Relaxed structures: MoSi2

Films of MoSi2 with (0001) faces were cut to different thicknesses. Each has the bulk's composition, and bare surfaces. The in-plane lattice was held at the bulk's, and all atoms relaxed.

The (0001) surface of MoSi2 (P6222), 4.4 Å film, relaxed in PBE (GPAW):
6
Lattice="4.6175 0 0 -2.3088 3.9989 0 0 0 15.2044" pbc="T T F"
Mo 2.309 0 6.542
Si 0.033 1.352 6.504
Si 2.275 2.647 6.504
Si 3.43 0.647 8.7
Mo 1.154 1.999 8.663
Si -1.121 3.352 8.7

The (0001) surface of MoSi2 (P6222), 6.6 Å film, relaxed in PBE (GPAW):
9
Lattice="4.6175 0 0 -2.3088 3.9989 0 0 0 17.4089" pbc="T T F"
Si 0.03 1.377 6.465
Si 2.279 2.622 6.465
Mo 2.309 0 6.653
Si 3.527 0.63 8.704
Mo 1.154 1.999 8.704
Si -1.218 3.369 8.704
Mo -1.154 1.999 10.756
Si 1.177 0.714 10.944
Si 1.131 3.285 10.944

The (0001) surface of MoSi2 (P6222), 8.8 Å film, relaxed in PBE (GPAW):
12
Lattice="4.6175 0 0 -2.3088 3.9989 0 0 0 19.6133" pbc="T T F"
Si 0.047 1.372 6.462
Si 2.262 2.627 6.462
Mo 2.309 0 6.654
Si 3.51 0.65 8.692
Mo 1.154 1.999 8.743
Si -1.201 3.349 8.692
Si 1.107 0.65 10.921
Mo -1.154 1.999 10.871
Si 1.201 3.349 10.921
Mo 2.309 0 12.959
Si -0.047 1.372 13.151
Si 2.356 2.627 13.151

The (0001) surface of MoSi2 (P6222), 11.0 Å film, relaxed in PBE (GPAW):
15
Lattice="4.6175 0 0 -2.3088 3.9989 0 0 0 21.8177" pbc="T T F"
Si 0.049 1.379 6.458
Si 2.26 2.62 6.458
Mo 2.309 0 6.659
Si 3.515 0.662 8.691
Mo 1.154 1.999 8.749
Si -1.206 3.337 8.691
Si 1.129 0.652 10.909
Mo -1.154 1.999 10.909
Si 1.179 3.347 10.909
Mo 2.309 0 13.068
Si -0.022 1.286 13.127
Si 2.331 2.713 13.127
Mo 1.154 1.999 15.158
Si 3.399 0.647 15.36
Si -1.09 3.351 15.36
